Crystal record: Y2ScH3I6 (Cm)

This crystal was modelled from LaHI2 (R3m) by replacing La by Sc, then replacing 66.7% of the Sc by Y in an ordered pattern.

How was it computed?
Structure relaxed by r2SCAN+D3(BJ) in our DFT code. Relaxed separately: the hybrid HSE06+D3(BJ) (our DFT code) and rVV10 (our DFT code).

Computing times, on virtual CPUs of a shared AMD EPYC server
Method | k-points | One run
r2SCAN+D3(BJ) (our DFT code) | 5×5×4 | 2.6 min on 1 CPU
rVV10 (our DFT code) | 5×5×4 | 93 s on 1 CPU
r2SCAN (VASP) | 5×5×4 | not given
HSE06+D3(BJ) (our DFT code) | 3×3×2 | 1.9 min on 1 CPU
One run is the wall time to compute the 12-atom cell from scratch, at fixed geometry with those k-points, plus any analysis of its bands, orbitals and charges, which differs between methods. Semilocal runs correct the energies, forces and stresses of HSE06+D3(BJ) (our DFT code) for a coarse k-mesh, and a single run's time leaves them out.

Spin-orbit coupling is left out of the properties listed below, though the crystal holds I. The formation energy's elemental references include the I2 molecule. HSE06+D3(BJ) (our DFT code): In tests on layered crystals, this functional made a layer's own lattice about 1% too small, and put the layers about 3% too close. The HSE06+D3(BJ) k-mesh is coarse, which can put its gap about 0.05 eV off.

Where are the atoms?
data_Y2ScH3I6
_symmetry_space_group_name_H-M 'Cm'
_symmetry_Int_Tables_number 8
_cell_length_a 6.795
_cell_length_b 11.77
_cell_length_c 8.028
_cell_angle_alpha 90
_cell_angle_beta 106.38
_cell_angle_gamma 90
loop_
_atom_site_label
_atom_site_fract_x
_atom_site_fract_y
_atom_site_fract_z
H1 0.0147 0 0.0001
H2 0.4927 0.1594 0
I1 0.26 0.1635 0.2702
I2 0.7501 0 0.2702
I3 0.0797 0.1635 0.7296
I4 0.5704 0 0.7301
Y1 0.3333 0.3333 0.9999
Sc1 0.3333 0 0.9999

What is known of its stability?
At 0 K, rVV10 finds no imaginary vibration at the zone centre. Its r2SCAN+D3(BJ) energy of mixing from ScHI2 and YHI2 in the R3m structure is +7 meV/atom.

What does the calculation predict?
Method | Band gap (eV) | Formation energy (eV/atom) | Volume per atom (Å³) | Bulk modulus (GPa)
r2SCAN+D3(BJ) | 2.72 | −1.499 | 25.67 | 27
HSE06+D3(BJ) | 3.18 | −1.590 | 24.00 | 33
rVV10 | 2.30 | −1.398 | 25.95 | 30

In r2SCAN+D3(BJ) the gap is indirect; the valence edge is mainly I p and H s; the conduction edge is mainly Sc d and Y d.